Relaxed structures: LuGa2AlO6

In LuGa2AlO6, one Al atom in 4 was replaced by Mg or Zn. All runs used one cell of 40 atoms, in which the atoms and the lattice relaxed.

Mg substituting for Al in LuGa2AlO6 (R3), 1 in 4, spin-polarized, relaxed in PBEsol:
{"group": "R3", "cell": {"a": 10.225, "c": 13.708}, "sites": [["Al", "9b", 0.0001, 0.5019, 0.6528], ["Ga", "3a", 0, 0, 0.143], ["Ga", "3a", 0, 0, 0.3521], ["Ga", "9b", 0.0029, 0.5025, 0.141], ["Ga", "9b", 0.1656, 0.3359, 0.6853], ["Lu", "3a", 0, 0, 0.8625], ["Lu", "9b", 0.0005, 0.4989, 0.8697], ["Mg", "3a", 0, 0, 0.6474], ["O", "9b", 0.0145, 0.6775, 0.0759], ["O", "9b", 0.0187, 0.1782, 0.0794], ["O", "9b", 0.0323, 0.3619, 0.5878], ["O", "9b", 0.0422, 0.8533, 0.5784], ["O", "9b", 0.1434, 0.6719, 0.5862], ["O", "9b", 0.1591, 0.1326, 0.2518], ["O", "9b", 0.1639, 0.4829, 0.0776], ["O", "9b", 0.164, 0.0066, 0.7457]]}

Mg substituting for Al in LuGa2AlO6 (R3), 1 in 4, spin-polarized, relaxed in r2SCAN:
{"group": "R3", "cell": {"a": 10.211, "c": 13.713}, "sites": [["Al", "9b", 0.1649, 0.8313, 0.9862], ["Ga", "3a", 0, 0, 0.1431], ["Ga", "3a", 0, 0, 0.3517], ["Ga", "9b", 0.0032, 0.5027, 0.1408], ["Ga", "9b", 0.1654, 0.336, 0.6852], ["Lu", "3a", 0, 0, 0.8625], ["Lu", "9b", 0.0004, 0.4987, 0.8699], ["Mg", "3a", 0, 0, 0.6479], ["O", "9b", 0.014, 0.6767, 0.0756], ["O", "9b", 0.0182, 0.1775, 0.0793], ["O", "9b", 0.0328, 0.3627, 0.5881], ["O", "9b", 0.0429, 0.8541, 0.5782], ["O", "9b", 0.1427, 0.6716, 0.5864], ["O", "9b", 0.1593, 0.1323, 0.252], ["O", "9b", 0.1638, 0.4834, 0.0774], ["O", "9b", 0.1647, 0.0068, 0.7456]]}

Zn substituting for Al in LuGa2AlO6 (R3), 1 in 4, spin-polarized, relaxed in PBEsol:
{"group": "R3", "cell": {"a": 10.233, "c": 13.663}, "sites": [["Al", "9b", 0.0002, 0.5015, 0.652], ["Ga", "3a", 0, 0, 0.1429], ["Ga", "3a", 0, 0, 0.3524], ["Ga", "9b", 0.0024, 0.5023, 0.1415], ["Ga", "9b", 0.1673, 0.337, 0.6856], ["Lu", "3a", 0, 0, 0.8637], ["Lu", "9b", 0.0023, 0.4992, 0.87], ["O", "9b", 0.0161, 0.6781, 0.0763], ["O", "9b", 0.0188, 0.1778, 0.0784], ["O", "9b", 0.0341, 0.3625, 0.5863], ["O", "9b", 0.0396, 0.8516, 0.5807], ["O", "9b", 0.1418, 0.6728, 0.5852], ["O", "9b", 0.1592, 0.1313, 0.2513], ["O", "9b", 0.1629, 0.0043, 0.7463], ["O", "9b", 0.1629, 0.483, 0.0778], ["Zn", "3a", 0, 0, 0.6463]]}

Zn substituting for Al in LuGa2AlO6 (R3), 1 in 4, spin-polarized, relaxed in r2SCAN:
{"group": "R3", "cell": {"a": 10.222, "c": 13.664}, "sites": [["Al", "9b", 0.0002, 0.5015, 0.652], ["Ga", "3a", 0, 0, 0.1431], ["Ga", "3a", 0, 0, 0.3523], ["Ga", "9b", 0.0024, 0.5024, 0.1417], ["Ga", "9b", 0.1672, 0.3371, 0.6855], ["Lu", "3a", 0, 0, 0.8641], ["Lu", "9b", 0.0024, 0.4992, 0.8701], ["O", "9b", 0.0155, 0.6773, 0.076], ["O", "9b", 0.0183, 0.177, 0.0782], ["O", "9b", 0.0345, 0.3629, 0.5867], ["O", "9b", 0.04, 0.8523, 0.5806], ["O", "9b", 0.1411, 0.6727, 0.5853], ["O", "9b", 0.1594, 0.1308, 0.2515], ["O", "9b", 0.1626, 0.4835, 0.0776], ["O", "9b", 0.1637, 0.0045, 0.7462], ["Zn", "3a", 0, 0, 0.6468]]}
